Monoclinic Ga6S2Se2Te5 from first principles

Ga6S2Se2Te5 was built from Sb6S2Se2Te5 (C2/m; itself made from Sb2Te3 by substitution) by replacing Sb by Ga.

Method
We optimised the atoms and lattice with plane-wave r2SCAN+D3(BJ) in VASP, keeping the symmetry. For comparison we relaxed it with rev-vdW-DF2 (VASP).

Computing times, on virtual CPUs of a shared Intel Xeon server
Method | k-points | One run
r2SCAN+D3(BJ) (VASP) | 7×3×7 | 5.8 min on 16 CPUs
rev-vdW-DF2 (VASP) | 7×3×7 | 5 min on 16 CPUs
TM (VASP) | 7×3×7 | 8.6 min on 8 CPUs
HSE06+D3(BJ) (VASP) | 4×2×4 | 87 min on 16 CPUs
One run is the wall time to compute the 15-atom cell from scratch, at fixed geometry with those k-points, plus any analysis of its bands, orbitals and charges, which differs between methods.

The formation energy's elemental references include the S8 molecule. The density of states is a broadened average over interpolated bands, and can be 20% or more from the value at the Fermi level itself.

Structure
data_Ga6S2Se2Te5
_symmetry_space_group_name_H-M 'C2/m'
_symmetry_Int_Tables_number 12
_cell_length_a 20.176
_cell_length_b 3.766
_cell_length_c 10.547
_cell_angle_alpha 90
_cell_angle_beta 103.47
_cell_angle_gamma 90
loop_
_atom_site_label
_atom_site_fract_x
_atom_site_fract_y
_atom_site_fract_z
S1 0.2425 0 0.6448
Se1 0.1846 0 0.0639
Ga1 0.6482 0 0.2026
Ga2 0.2841 0 0.246
Ga3 0.0274 0 0.8191
Te1 0.4166 0 0.3034
Te2 0.0937 0 0.3442
Te3 0 0.5 0

Properties
Formation energy (eV/atom): r2SCAN+D3(BJ) gives −0.412, rev-vdW-DF2 gives −0.335
Volume per atom (Å³): r2SCAN+D3(BJ) gives 25.98, rev-vdW-DF2 gives 25.93
Density of states within 0.4 eV of E_F (states/eV per atom): r2SCAN+D3(BJ) gives 0.17, rev-vdW-DF2 gives 0.22

It has no band gap in r2SCAN+D3(BJ), and the states at the Fermi level are mainly Te p.